Relaxed structures: BaTiO3

In BaTiO3, every Ba atom was replaced by Sr or Pb. Each began in the structure of BaTiO3, and the atoms and the lattice relaxed within its symmetry.

PbTiO3 (Amm2), unstable to distortion according to a learned potential, relaxed in PBEsol (VASP):
{"group": "Amm2", "cell": {"a": 3.892, "b": 5.586, "c": 5.68}, "sites": [["O", "2a", 0, 0, 0.4698], ["O", "4e", 0.5, 0.2467, 0.2261], ["Pb", "2a", 0, 0, 0.0399], ["Ti", "2b", 0.5, 0, 0.518]]}
